Relaxed structures: Cu5NiSn2

A uniaxial stress strained Cu5NiSn2 along [001]. Positive strain is tensile. Indices refer to the conventional cell of the ordered crystal (Pm). The atoms and the rest of the lattice relaxed, so that the only stress is the imposed one.

Cu5NiSn2 (Pm), -0.8% uniaxial strain along [001], relaxed in PBEsol (VASP):
{"group": "Pm", "cell": {"a": 4.695, "b": 4.293, "c": 5.36, "beta": 90.01}, "sites": [["Cu", "1a", 0.3039, 0, 0.4986], ["Cu", "1a", 0.8439, 0, 0.2481], ["Cu", "1b", 0.157, 0.5, 0.7478], ["Cu", "1b", 0.161, 0.5, 0.2512], ["Cu", "1b", 0.6979, 0.5, 0.005], ["Ni", "1a", 0.8326, 0, 0.7508], ["Sn", "1a", 0.3389, 0, 0.9917], ["Sn", "1b", 0.6647, 0.5, 0.5068]]}

Cu5NiSn2 (Pm), +0.8% uniaxial strain along [001], relaxed in PBEsol (VASP):
{"group": "Pm", "cell": {"a": 4.663, "b": 4.277, "c": 5.446, "beta": 90.04}, "sites": [["Cu", "1a", 0.3036, 0, 0.4992], ["Cu", "1a", 0.8424, 0, 0.248], ["Cu", "1b", 0.1586, 0.5, 0.7476], ["Cu", "1b", 0.1621, 0.5, 0.2515], ["Cu", "1b", 0.6982, 0.5, 0.0045], ["Ni", "1a", 0.8316, 0, 0.7512], ["Sn", "1a", 0.3367, 0, 0.9915], ["Sn", "1b", 0.6667, 0.5, 0.5065]]}

Cu5NiSn2 (Pm), +1.6% uniaxial strain along [001], relaxed in PBEsol (VASP):
{"group": "Pm", "cell": {"a": 4.647, "b": 4.268, "c": 5.489, "beta": 90.06}, "sites": [["Cu", "1a", 0.3031, 0, 0.4996], ["Cu", "1a", 0.8417, 0, 0.2478], ["Cu", "1b", 0.1594, 0.5, 0.7474], ["Cu", "1b", 0.1627, 0.5, 0.2517], ["Cu", "1b", 0.6986, 0.5, 0.0042], ["Ni", "1a", 0.8311, 0, 0.7514], ["Sn", "1a", 0.3356, 0, 0.9915], ["Sn", "1b", 0.6677, 0.5, 0.5063]]}

Cu5NiSn2 (Pm), +1.6% uniaxial strain along [001], other dimensions held, relaxed in PBEsol (VASP):
{"group": "Pm", "cell": {"a": 4.678, "b": 4.285, "c": 5.489, "beta": 90.03}, "sites": [["Cu", "1a", 0.3024, 0, 0.4996], ["Cu", "1a", 0.8427, 0, 0.2476], ["Cu", "1b", 0.1583, 0.5, 0.7471], ["Cu", "1b", 0.1622, 0.5, 0.2519], ["Cu", "1b", 0.6995, 0.5, 0.0044], ["Ni", "1a", 0.8315, 0, 0.7515], ["Sn", "1a", 0.3366, 0, 0.9913], ["Sn", "1b", 0.6669, 0.5, 0.5066]]}
